Relaxed structures: RbLi2F3

In RbLi2F3, every Rb atom was replaced by Na, K or Cs. Each began in the structure of RbLi2F3, and the atoms and the lattice relaxed within its symmetry.

RbLi2F3 (I4/mmm), relaxed in r2SCAN-L (VASP):
{"group": "I4/mmm", "cell": {"a": 3.845, "c": 9.739}, "sites": [["F", "2b", 0, 0, 0.5], ["F", "4d", 0, 0.5, 0.25], ["Li", "4e", 0, 0, 0.3068], ["Rb", "2a", 0, 0, 0]]}

RbLi2F3 (I4/mmm), relaxed in r2SCAN+D3(BJ) (our DFT code):
{"group": "I4/mmm", "cell": {"a": 3.835, "c": 9.687}, "sites": [["F", "2b", 0, 0, 0.5], ["F", "4d", 0, 0.5, 0.25], ["Li", "4e", 0, 0, 0.3074], ["Rb", "2a", 0, 0, 0]]}

NaLi2F3 (I4/mmm), unstable to distortion according to a learned potential, relaxed in r2SCAN (our DFT code):
{"group": "I4/mmm", "cell": {"a": 3.624, "c": 9.524}, "sites": [["F", "2b", 0, 0, 0.5], ["F", "4d", 0, 0.5, 0.25], ["Li", "4e", 0, 0, 0.3071], ["Na", "2a", 0, 0, 0]]}

NaLi2F3 (I4/mmm), unstable to distortion according to a learned potential, relaxed in PBEsol (our DFT code):
{"group": "I4/mmm", "cell": {"a": 3.639, "c": 9.61}, "sites": [["F", "2b", 0, 0, 0.5], ["F", "4d", 0, 0.5, 0.25], ["Li", "4e", 0, 0, 0.3075], ["Na", "2a", 0, 0, 0]]}

NaLi2F3 (I4/mmm), unstable to distortion according to a learned potential, relaxed in r2SCAN-L (VASP):
{"group": "I4/mmm", "cell": {"a": 3.611, "c": 9.485}, "sites": [["F", "2b", 0, 0, 0.5], ["F", "4d", 0, 0.5, 0.25], ["Li", "4e", 0, 0, 0.3073], ["Na", "2a", 0, 0, 0]]}

NaLi2F3 (I4/mmm), unstable to distortion according to a learned potential, relaxed in HSE06 (our DFT code):
{"group": "I4/mmm", "cell": {"a": 3.64, "c": 9.631}, "sites": [["F", "2b", 0, 0, 0.5], ["F", "4d", 0, 0.5, 0.25], ["Li", "4e", 0, 0, 0.3075], ["Na", "2a", 0, 0, 0]]}

KLi2F3 (I4/mmm), relaxed in r2SCAN-L (VASP):
{"group": "I4/mmm", "cell": {"a": 3.75, "c": 9.607}, "sites": [["F", "2b", 0, 0, 0.5], ["F", "4d", 0, 0.5, 0.25], ["K", "2a", 0, 0, 0], ["Li", "4e", 0, 0, 0.3091]]}

CsLi2F3 (I4/mmm), unstable to distortion according to a learned potential, relaxed in r2SCAN-L (VASP):
{"group": "I4/mmm", "cell": {"a": 3.998, "c": 10.0}, "sites": [["Cs", "2a", 0, 0, 0], ["F", "2b", 0, 0, 0.5], ["F", "4d", 0, 0.5, 0.25], ["Li", "4e", 0, 0, 0.3089]]}

KLi2F3 (I4/mmm), held on the lattice of RbLi2F3, relaxed in r2SCAN (our DFT code):
{"group": "I4/mmm", "cell": {"a": 3.857, "c": 9.775}, "sites": [["F", "2b", 0, 0, 0.5], ["F", "4d", 0, 0.5, 0.25], ["K", "2a", 0, 0, 0], ["Li", "4e", 0, 0, 0.308]]}

KLi2F3 (I4/mmm), held on the lattice of RbLi2F3, relaxed in PBEsol (our DFT code):
{"group": "I4/mmm", "cell": {"a": 3.851, "c": 9.833}, "sites": [["F", "2b", 0, 0, 0.5], ["F", "4d", 0, 0.5, 0.25], ["K", "2a", 0, 0, 0], ["Li", "4e", 0, 0, 0.3082]]}

KLi2F3 (I4/mmm), held on the lattice of RbLi2F3, relaxed in r2SCAN-L (VASP):
{"group": "I4/mmm", "cell": {"a": 3.845, "c": 9.741}, "sites": [["F", "2b", 0, 0, 0.5], ["F", "4d", 0, 0.5, 0.25], ["K", "2a", 0, 0, 0], ["Li", "4e", 0, 0, 0.3068]]}

KLi2F3 (I4/mmm), held on the lattice of RbLi2F3, relaxed in HSE06 (our DFT code):
{"group": "I4/mmm", "cell": {"a": 3.876, "c": 9.901}, "sites": [["F", "2b", 0, 0, 0.5], ["F", "4d", 0, 0.5, 0.25], ["K", "2a", 0, 0, 0], ["Li", "4e", 0, 0, 0.3086]]}
